Relaxed structures: Zr2TiAu

In Zr2TiAu, every Au atom was replaced by Cu, Zn or Ag. Each began in the structure of Zr2TiAu, and the atoms and the lattice relaxed within its symmetry.

Zr2TiAu (P42/mmc), relaxed in PBEsol:
{"group": "P4_2/mmc", "cell": {"a": 5.337, "c": 5.31}, "sites": [["Au", "2c", 0, 0.5, 0], ["Ti", "2f", 0.5, 0.5, 0.25], ["Zr", "4j", 0, 0.2539, 0.5]]}

Zr2TiAu (P42/mmc), relaxed in r2SCAN+SOC:
{"group": "P4_2/mmc", "cell": {"a": 5.382, "c": 5.364}, "sites": [["Au", "2c", 0, 0.5, 0], ["Ti", "2f", 0.5, 0.5, 0.25], ["Zr", "4j", 0, 0.2544, 0.5]]}

Zr2TiCu (P42/mmc), relaxed in PBEsol:
{"group": "P4_2/mmc", "cell": {"a": 5.269, "c": 5.167}, "sites": [["Cu", "2c", 0, 0.5, 0], ["Ti", "2f", 0.5, 0.5, 0.25], ["Zr", "4j", 0, 0.2553, 0.5]]}

Zr2TiCu (P42/mmc), relaxed in r2SCAN+SOC:
{"group": "P4_2/mmc", "cell": {"a": 5.32, "c": 5.24}, "sites": [["Cu", "2c", 0, 0.5, 0], ["Ti", "2f", 0.5, 0.5, 0.25], ["Zr", "4j", 0, 0.2557, 0.5]]}

Zr2TiZn (P42/mmc), relaxed in PBEsol:
{"group": "P4_2/mmc", "cell": {"a": 5.315, "c": 5.245}, "sites": [["Ti", "2f", 0.5, 0.5, 0.25], ["Zn", "2c", 0, 0.5, 0], ["Zr", "4j", 0, 0.2535, 0.5]]}

Zr2TiZn (P42/mmc), relaxed in r2SCAN+SOC:
{"group": "P4_2/mmc", "cell": {"a": 5.371, "c": 5.316}, "sites": [["Ti", "2f", 0.5, 0.5, 0.25], ["Zn", "2c", 0, 0.5, 0], ["Zr", "4j", 0, 0.254, 0.5]]}

Zr2TiAg (P42/mmc), relaxed in PBEsol:
{"group": "P4_2/mmc", "cell": {"a": 5.37, "c": 5.33}, "sites": [["Ag", "2c", 0, 0.5, 0], ["Ti", "2f", 0.5, 0.5, 0.25], ["Zr", "4j", 0, 0.2539, 0.5]]}

Zr2TiAg (P42/mmc), relaxed in r2SCAN+SOC:
{"group": "P4_2/mmc", "cell": {"a": 5.423, "c": 5.406}, "sites": [["Ag", "2c", 0, 0.5, 0], ["Ti", "2f", 0.5, 0.5, 0.25], ["Zr", "4j", 0, 0.2544, 0.5]]}

Zr2TiZn (P42/mmc), held on the lattice of Zr2TiAu, relaxed in r2SCAN:
{"group": "P4_2/mmc", "cell": {"a": 5.387, "c": 5.373}, "sites": [["Ti", "2f", 0.5, 0.5, 0.25], ["Zn", "2c", 0, 0.5, 0], ["Zr", "4j", 0, 0.2538, 0.5]]}

Zr2TiZn (P42/mmc), held on the lattice of Zr2TiAu, relaxed in PBEsol:
{"group": "P4_2/mmc", "cell": {"a": 5.337, "c": 5.31}, "sites": [["Ti", "2f", 0.5, 0.5, 0.25], ["Zn", "2c", 0, 0.5, 0], ["Zr", "4j", 0, 0.2533, 0.5]]}

Zr2TiZn (P42/mmc), held on the lattice of Zr2TiAu, relaxed in r2SCAN+SOC:
{"group": "P4_2/mmc", "cell": {"a": 5.382, "c": 5.364}, "sites": [["Ti", "2f", 0.5, 0.5, 0.25], ["Zn", "2c", 0, 0.5, 0], ["Zr", "4j", 0, 0.2538, 0.5]]}
